Relaxed structures: Sr3TiO5

In Sr3TiO5, one Ti atom in 4 was replaced by V or Zr. All runs used one cell of 36 atoms, in which the atoms and the lattice relaxed.

Sr3TiO5 (I4/mcm), relaxed in HSE06:
{"group": "I4/mcm", "cell": {"a": 6.913, "c": 11.437}, "sites": [["O", "4c", 0, 0, 0], ["O", "16l", 0.1443, 0.3557, 0.153], ["Sr", "4a", 0, 0, 0.25], ["Sr", "8h", 0.1816, 0.3184, 0.5], ["Ti", "4b", 0, 0.5, 0.25]]}

Sr3TiO5 (I4/mcm), relaxed in r2SCAN+D3(BJ):
{"group": "I4/mcm", "cell": {"a": 6.855, "c": 11.416}, "sites": [["O", "4c", 0, 0, 0], ["O", "16l", 0.146, 0.354, 0.1525], ["Sr", "4a", 0, 0, 0.25], ["Sr", "8h", 0.1779, 0.3221, 0.5], ["Ti", "4b", 0, 0.5, 0.25]]}

Sr3TiO5 (I4/mcm), relaxed in r2SCAN50:
{"group": "I4/mcm", "cell": {"a": 6.842, "c": 11.352}, "sites": [["O", "4c", 0, 0, 0], ["O", "16l", 0.1443, 0.3557, 0.1531], ["Sr", "4a", 0, 0, 0.25], ["Sr", "8h", 0.18, 0.32, 0.5], ["Ti", "4b", 0, 0.5, 0.25]]}

V substituting for Ti in Sr3TiO5 (I4/mcm), 1 in 4, spin-polarized, relaxed in HSE06:
{"group": "P-42m", "cell": {"a": 6.906, "c": 11.423}, "sites": [["O", "4m", 0, 0.5, 0.2491], ["O", "4n", 0.1444, 0.1444, 0.5972], ["O", "4n", 0.1449, 0.1449, 0.9037], ["O", "4n", 0.3555, 0.3555, 0.403], ["O", "4n", 0.3598, 0.3598, 0.0983], ["Sr", "2e", 0, 0.5, 0], ["Sr", "2f", 0, 0.5, 0.5], ["Sr", "4n", 0.1821, 0.1821, 0.2496], ["Sr", "4n", 0.3192, 0.3192, 0.7509], ["Ti", "1a", 0, 0, 0], ["Ti", "1b", 0.5, 0.5, 0.5], ["Ti", "1c", 0, 0, 0.5], ["V", "1d", 0.5, 0.5, 0]]}

V substituting for Ti in Sr3TiO5 (I4/mcm), 1 in 4, spin-polarized, relaxed in PBEsol:
{"group": "P-42m", "cell": {"a": 6.83, "c": 11.376}, "sites": [["O", "4m", 0, 0.5, 0.2491], ["O", "4n", 0.1465, 0.1465, 0.5979], ["O", "4n", 0.147, 0.147, 0.9029], ["O", "4n", 0.3533, 0.3533, 0.4023], ["O", "4n", 0.3575, 0.3575, 0.0985], ["Sr", "2e", 0, 0.5, 0], ["Sr", "2f", 0, 0.5, 0.5], ["Sr", "4n", 0.179, 0.179, 0.2494], ["Sr", "4n", 0.322, 0.322, 0.7507], ["Ti", "1a", 0, 0, 0], ["Ti", "1b", 0.5, 0.5, 0.5], ["Ti", "1c", 0, 0, 0.5], ["V", "1d", 0.5, 0.5, 0]]}

V substituting for Ti in Sr3TiO5 (I4/mcm), 1 in 4, spin-polarized, relaxed in r2SCAN:
{"group": "P-42m", "cell": {"a": 6.889, "c": 11.44}, "sites": [["O", "4m", 0, 0.5, 0.2493], ["O", "4n", 0.1453, 0.1453, 0.5976], ["O", "4n", 0.1459, 0.1459, 0.9033], ["O", "4n", 0.3545, 0.3545, 0.4026], ["O", "4n", 0.3587, 0.3587, 0.0987], ["Sr", "2e", 0, 0.5, 0], ["Sr", "2f", 0, 0.5, 0.5], ["Sr", "4n", 0.1795, 0.1795, 0.2496], ["Sr", "4n", 0.3216, 0.3216, 0.7508], ["Ti", "1a", 0, 0, 0], ["Ti", "1b", 0.5, 0.5, 0.5], ["Ti", "1c", 0, 0, 0.5], ["V", "1d", 0.5, 0.5, 0]]}

V substituting for Ti in Sr3TiO5 (I4/mcm), 1 in 4, spin-polarized, relaxed in r2SCAN+D3(BJ):
{"group": "P-42m", "cell": {"a": 6.848, "c": 11.405}, "sites": [["O", "4m", 0, 0.5, 0.2494], ["O", "4n", 0.146, 0.146, 0.5978], ["O", "4n", 0.1466, 0.1466, 0.9032], ["O", "4n", 0.3538, 0.3538, 0.4025], ["O", "4n", 0.3579, 0.3579, 0.0987], ["Sr", "2e", 0, 0.5, 0], ["Sr", "2f", 0, 0.5, 0.5], ["Sr", "4n", 0.1783, 0.1783, 0.2496], ["Sr", "4n", 0.3227, 0.3227, 0.7507], ["Ti", "1a", 0, 0, 0], ["Ti", "1b", 0.5, 0.5, 0.5], ["Ti", "1c", 0, 0, 0.5], ["V", "1d", 0.5, 0.5, 0]]}

V substituting for Ti in Sr3TiO5 (I4/mcm), 1 in 4, spin-polarized, relaxed in r2SCAN50:
{"group": "P-42m", "cell": {"a": 6.835, "c": 11.337}, "sites": [["O", "4m", 0, 0.5, 0.249], ["O", "4n", 0.1443, 0.1443, 0.5972], ["O", "4n", 0.1448, 0.1448, 0.9036], ["O", "4n", 0.3555, 0.3555, 0.4031], ["O", "4n", 0.3596, 0.3596, 0.0979], ["Sr", "2e", 0, 0.5, 0], ["Sr", "2f", 0, 0.5, 0.5], ["Sr", "4n", 0.1805, 0.1805, 0.2495], ["Sr", "4n", 0.3206, 0.3206, 0.7508], ["Ti", "1a", 0, 0, 0], ["Ti", "1b", 0.5, 0.5, 0.5], ["Ti", "1c", 0, 0, 0.5], ["V", "1d", 0.5, 0.5, 0]]}

Zr substituting for Ti in Sr3TiO5 (I4/mcm), 1 in 4, relaxed in HSE06:
{"group": "P-42m", "cell": {"a": 6.923, "c": 11.61}, "sites": [["O", "4m", 0, 0.5, 0.2573], ["O", "4n", 0.1438, 0.1438, 0.5956], ["O", "4n", 0.1457, 0.1457, 0.9045], ["O", "4n", 0.3462, 0.3462, 0.1037], ["O", "4n", 0.356, 0.356, 0.4044], ["Sr", "2e", 0, 0.5, 0], ["Sr", "2f", 0, 0.5, 0.5], ["Sr", "4n", 0.181, 0.181, 0.2546], ["Sr", "4n", 0.3162, 0.3162, 0.7452], ["Ti", "1a", 0, 0, 0], ["Ti", "1b", 0.5, 0.5, 0.5], ["Ti", "1c", 0, 0, 0.5], ["Zr", "1d", 0.5, 0.5, 0]]}

Zr substituting for Ti in Sr3TiO5 (I4/mcm), 1 in 4, relaxed in PBEsol:
{"group": "P-42m", "cell": {"a": 6.847, "c": 11.559}, "sites": [["O", "4m", 0, 0.5, 0.2571], ["O", "4n", 0.146, 0.146, 0.5963], ["O", "4n", 0.1479, 0.1479, 0.9038], ["O", "4n", 0.3441, 0.3441, 0.1043], ["O", "4n", 0.3539, 0.3539, 0.4037], ["Sr", "2e", 0, 0.5, 0], ["Sr", "2f", 0, 0.5, 0.5], ["Sr", "4n", 0.1777, 0.1777, 0.2545], ["Sr", "4n", 0.3193, 0.3193, 0.7455], ["Ti", "1a", 0, 0, 0], ["Ti", "1b", 0.5, 0.5, 0.5], ["Ti", "1c", 0, 0, 0.5], ["Zr", "1d", 0.5, 0.5, 0]]}

Zr substituting for Ti in Sr3TiO5 (I4/mcm), 1 in 4, relaxed in r2SCAN:
{"group": "P-42m", "cell": {"a": 6.905, "c": 11.622}, "sites": [["O", "4m", 0, 0.5, 0.2569], ["O", "4n", 0.1449, 0.1449, 0.596], ["O", "4n", 0.1467, 0.1467, 0.9041], ["O", "4n", 0.3453, 0.3453, 0.1042], ["O", "4n", 0.355, 0.355, 0.4039], ["Sr", "2e", 0, 0.5, 0], ["Sr", "2f", 0, 0.5, 0.5], ["Sr", "4n", 0.1782, 0.1782, 0.2544], ["Sr", "4n", 0.3189, 0.3189, 0.7454], ["Ti", "1a", 0, 0, 0], ["Ti", "1b", 0.5, 0.5, 0.5], ["Ti", "1c", 0, 0, 0.5], ["Zr", "1d", 0.5, 0.5, 0]]}

Zr substituting for Ti in Sr3TiO5 (I4/mcm), 1 in 4, relaxed in r2SCAN+D3(BJ):
{"group": "P-42m", "cell": {"a": 6.863, "c": 11.587}, "sites": [["O", "4m", 0, 0.5, 0.2567], ["O", "4n", 0.1457, 0.1457, 0.5961], ["O", "4n", 0.1474, 0.1474, 0.904], ["O", "4n", 0.3446, 0.3446, 0.1043], ["O", "4n", 0.3543, 0.3543, 0.4038], ["Sr", "2e", 0, 0.5, 0], ["Sr", "2f", 0, 0.5, 0.5], ["Sr", "4n", 0.1769, 0.1769, 0.2544], ["Sr", "4n", 0.3201, 0.3201, 0.7455], ["Ti", "1a", 0, 0, 0], ["Ti", "1b", 0.5, 0.5, 0.5], ["Ti", "1c", 0, 0, 0.5], ["Zr", "1d", 0.5, 0.5, 0]]}

Zr substituting for Ti in Sr3TiO5 (I4/mcm), 1 in 4, relaxed in r2SCAN50:
{"group": "P-42m", "cell": {"a": 6.849, "c": 11.526}, "sites": [["O", "4m", 0, 0.5, 0.257], ["O", "4n", 0.1439, 0.1439, 0.5956], ["O", "4n", 0.1458, 0.1458, 0.9046], ["O", "4n", 0.3462, 0.3462, 0.104], ["O", "4n", 0.356, 0.356, 0.4044], ["Sr", "2e", 0, 0.5, 0], ["Sr", "2f", 0, 0.5, 0.5], ["Sr", "4n", 0.1791, 0.1791, 0.2545], ["Sr", "4n", 0.318, 0.318, 0.7454], ["Ti", "1a", 0, 0, 0], ["Ti", "1b", 0.5, 0.5, 0.5], ["Ti", "1c", 0, 0, 0.5], ["Zr", "1d", 0.5, 0.5, 0]]}
